Relaxed structures: Mo2Se3Te

One point defect at a time was put into Mo2Se3Te: Se vacancy (site 3 of 3); Te vacancy. The perfect cell has 24 atoms. Its lattice was held, and the atoms relaxed.

A neutral Se vacancy (site 3 of 3) in Mo2Se3Te (Pmm2), 24-atom cell, relaxed in PBE+D3(BJ) (VASP):
23
Lattice="-3.3327 0 -5.7625 3.3327 0 -5.7625 0 -13.0492 0" pbc="T T T"
Se 0.001 -8.218 -10.579
Se -0.003 -4.85 -10.581
Mo 0.041 -13.036 -10.51
Mo -1.666 -13.038 -7.663
Te -1.666 -8.391 -7.711
Te 1.666 -8.399 -7.728
Te -1.666 -4.681 -7.71
Te 1.666 -4.677 -7.713
Mo 1.666 0 -7.702
Se -0.007 -11.392 -6.699
Mo 0.004 -6.538 -6.695
Se 0.025 -1.632 -6.672
Se -0.001 -8.218 -4.816
Se 0.003 -4.85 -4.818
Mo -0.041 -13.036 -4.747
Mo -1.666 -6.53 -3.918
Mo 1.666 -6.536 -3.914
Se 1.666 -1.633 -3.859
Se 1.666 -11.381 -3.812
Se -1.666 -1.652 -3.822
Se 0.007 -11.392 -0.936
Mo -0.004 -6.538 -0.933
Se -0.025 -1.632 -0.91

A neutral Te vacancy in Mo2Se3Te (Pmm2), 24-atom cell, relaxed in PBE+D3(BJ) (VASP):
23
Lattice="-3.3327 0 -5.7625 3.3327 0 -5.7625 0 -13.0492 0" pbc="T T T"
Se 0.037 -8.143 -10.588
Se -0.005 -4.823 -10.564
Mo 0.002 -0.031 -10.555
Te 1.666 -8.418 -7.708
Te -1.666 -8.31 -7.654
Te -1.666 -4.656 -7.692
Mo -1.666 -0.031 -7.679
Mo 1.666 -0.017 -7.681
Se -0.004 -11.42 -6.71
Mo 0.097 -6.494 -6.721
Se 0.009 -1.683 -6.717
Se -0.037 -8.143 -4.825
Se 0.005 -4.823 -4.801
Mo -0.002 -0.031 -4.792
Mo 1.666 -6.492 -3.896
Se -1.666 -11.415 -3.846
Se 1.666 -11.416 -3.84
Mo -1.666 -6.496 -3.817
Se -1.666 -1.694 -3.829
Se 1.666 -1.69 -3.84
Mo -0.097 -6.494 -0.958
Se -0.009 -1.683 -0.954
Se 0.004 -11.42 -0.947
